Crystal record: Pb4GeCSn2 (R3m)

Pb4GeCSn2 was built from Si2GeSn (R-3m; itself made from Si by substitution) by replacing Si by Pb, then replacing 50% of the Ge by C in an ordered pattern.

Method
We optimised the atoms and lattice with plane-wave r2SCAN in our DFT code, keeping the symmetry. For comparison we relaxed it with the hybrid HSE06 (our DFT code) and PBEsol (our DFT code).

Computing times, on virtual CPUs of a shared AMD EPYC server
Method | k-points | One run
r2SCAN (our DFT code) | 9×9×9 | 6.1 min on 1 CPU
PBEsol (our DFT code) | 9×9×9 | 3.7 min on 1 CPU
r2SCAN+rVV10 (VASP) | 9×9×9 | not given
HSE06 (our DFT code) | 7×7×7 | 1.9 min on 12 CPUs
One run is the wall time to compute the 8-atom cell from scratch, at fixed geometry with those k-points, plus any analysis of its bands, orbitals and charges, which differs between methods.

A machine-learned potential finds that this structure, once disturbed, distorts and gains at least 145 meV per atom. The formation energy's elemental references include diamond-cubic C. HSE06 tends to make a metal's bands too wide and its moments too large, so a GGA is often nearer to measurement. The density of states is a broadened average over interpolated bands, and can be 20% or more from the value at the Fermi level itself.

Structure
The crystal is trigonal (R3m). Its primitive cell in fractional coordinates:
a, b, c = 4.457, 4.457, 15.232 Å; α, β, γ = 98.41°, 98.41°, 60°
Pb 0.2948 0.2948 0.8844
Pb 0.7087 0.7087 0.1261
Pb 0.4677 0.4677 0.403
Pb 0.534 0.534 0.602
C 0.9752 0.9752 0.9257
Ge 0.018 0.018 0.0538
Sn 0.7733 0.7733 0.3198
Sn 0.2283 0.2283 0.685

Properties
Property | Method and value
Formation energy (eV/atom) | r2SCAN gives 0.556, HSE06 gives 0.640, PBEsol gives 0.623
Volume per atom (Å³) | r2SCAN gives 32.28, HSE06 gives 31.97, PBEsol gives 31.56
Bulk modulus (GPa) | HSE06 gives 36, PBEsol gives 37
Density of states within 0.4 eV of E_F (states/eV per atom) | r2SCAN gives 0.31, HSE06 gives 0.26, PBEsol gives 0.36

It has no band gap in r2SCAN. It has none in HSE06 either. BEEF-vdW in the program VASP disagrees on the volume per atom, giving 35.00 Å³.

Stability
At 0 K, r2SCAN finds no imaginary vibration at the zone centre, though the machine-learned potential PET-OMAD-S finds a vibration that is very soft or unstable. In r2SCAN it is unstable against its elements.